Relaxed structures: WMoS2Te2

Shear strain was applied to WMoS2Te2 between [11-20] and [1-100]. The strain is the decrease of the right angle between them, in hundredths of a radian. Indices refer to the conventional cell of the ordered crystal (P-6m2). Only the atoms relaxed in the strained cells.

WMoS2Te2 (P-6m2), +1.8% shear strain between [11-20] and [1-100], relaxed in rev-vdW-DF2 (VASP):
{"group": "Pm", "cell": {"a": 3.318, "b": 13.203, "c": 3.344, "beta": 119.22}, "sites": [["Mo", "1b", 0.3333, 0.5, 0.6675], ["S", "2c", 0.9999, 0.3856, 0.0022], ["Te", "2c", 0.3334, 0.1445, 0.6639], ["W", "1a", 0.0001, 0, 0.0002]]}

WMoS2Te2 (P-6m2), +3.6% shear strain between [11-20] and [1-100], relaxed in rev-vdW-DF2 (VASP):
{"group": "Pm", "cell": {"a": 3.292, "b": 13.203, "c": 3.344, "beta": 118.44}, "sites": [["Mo", "1b", 0.3327, 0.5, 0.6693], ["S", "2c", 0.999, 0.3856, 0.0055], ["Te", "2c", 0.3343, 0.1445, 0.6602], ["W", "1a", 0.0008, 0, 0.9992]]}

WMoS2Te2 (P-6m2), +5.4% shear strain between [11-20] and [1-100], relaxed in rev-vdW-DF2 (VASP):
{"group": "Pm", "cell": {"a": 3.266, "b": 13.203, "c": 3.345, "beta": 117.66}, "sites": [["Mo", "1b", 0.3328, 0.5, 0.6702], ["S", "2c", 0.9987, 0.3856, 0.0077], ["Te", "2c", 0.3345, 0.1445, 0.6576], ["W", "1a", 0.0008, 0, 0.9992]]}
